Tetragonal Ru2PtIn from first principles

Ru2PtIn was built from Rh2PtIn (I4/mmm) by replacing Rh by Ru.

How was it computed?
Our DFT code relaxed the cell in r2SCAN, with our DFT code's soft PAW datasets, plane waves to 500 eV, Gaussian smearing of 0.1 eV. A copy was also relaxed with PBEsol (our DFT code).

Computing times, on virtual CPUs of a shared AMD EPYC server
Method | k-points | One run
r2SCAN (our DFT code) | 13×13×13 | 56 s on 1 CPU
PBEsol (our DFT code) | 13×13×13 | 35 s on 1 CPU
SCAN (VASP) | 13×13×13 | not given
HSE06 (our DFT code) | 11×11×11 | 44 s on 8 CPUs
HISS+SOC (our DFT code) | 11×11×11 | 2.7 min on 16 CPUs
PBEsol+DMFT (w2dynamics) | 16×16×16 | not given
One run is the wall time to compute the 4-atom cell from scratch, at fixed geometry with those k-points, plus any analysis of its bands, orbitals and charges, which differs between methods. DMFT's k-points and times are for primitive cells, which can have fewer atoms, and one run covers its bands and all the iterations of its loop.

The plasma energy is the unscreened one, from the bands' slopes on the Fermi surface, which was sampled on a fine grid of its own, and not on the k-mesh. It is not the plasmon's energy, which is shifted by transitions between bands. Among metals that have been measured, Drude fits to optical data mostly come within 10% of such values for simple and noble metals. They are up to about 40% lower for transition metals and their compounds, and lower still for strongly correlated ones. The mean over directions is a root mean square. Spin-orbit coupling can matter with Pt: in tests on metals with 5d elements, it lowered the plasma energy by 5% typically and 17% at most. The resistivity is only the part that phonons cause in a perfect, ordered crystal, by the Boltzmann equation with harmonic phonons and no thermal expansion. In tests, half of 74 compounds measured 1.1 to 2 times r2SCAN's value, or 1.2 to 2.1 times PBEsol's, in part from their defects. A quarter measured more, carbides often several times as much, and a few about a third less than was computed. Spin-orbit coupling is left out, and can matter with Pt: in tests with Ta, W, Re, Ir and Pt, leaving it out put the resistivity 4 to 36% low. The mean over directions is the inverse of the mean conductivity, and is near a polycrystal's value.

Where are the atoms?
The crystal is tetragonal (I4/mmm). Its primitive cell in extended XYZ format, in Å:
4
Lattice="-1.9905 1.9905 3.8788 1.9905 -1.9905 3.8788 1.9905 1.9905 -3.8788" pbc="T T T"
Ru 0 1.99 1.939
Ru 1.99 0 1.939
In 0 0 3.879
Pt 0 0 0

What does the calculation predict?
Method | Formation energy (eV/atom) | Volume per atom (Å³) | Resistivity from phonons at 300 K (mean over directions), in μΩ cm | Drude plasma energy (mean over directions), in eV
r2SCAN | 0.086 | 15.37 | 27.3 | 4.59
PBEsol | 0.119 | 15.13 | 21.5 | 4.59

It has no band gap in r2SCAN, and the states at the Fermi level are mainly Ru d. It has none in HSE06 or HISS+SOC either. Dynamical mean-field theory (PBEsol+DMFT in w2dynamics; U = 4.7 eV and J = 0.62 eV on Ru d) describes the paramagnet at 600 K. Such results depend on U and J. The paramagnet is a Fermi liquid. It has a mass enhancement of 1.3 and no large unscreened d moment.

What is known of its stability?
At 0 K, r2SCAN finds no imaginary vibration in a supercell of 500 atoms, though the machine-learned potential PET-MAD-S 1.6 finds it unstable, with imaginary vibration in a supercell of 32 atoms (down to 77i cm⁻¹). In r2SCAN it is unstable against its elements.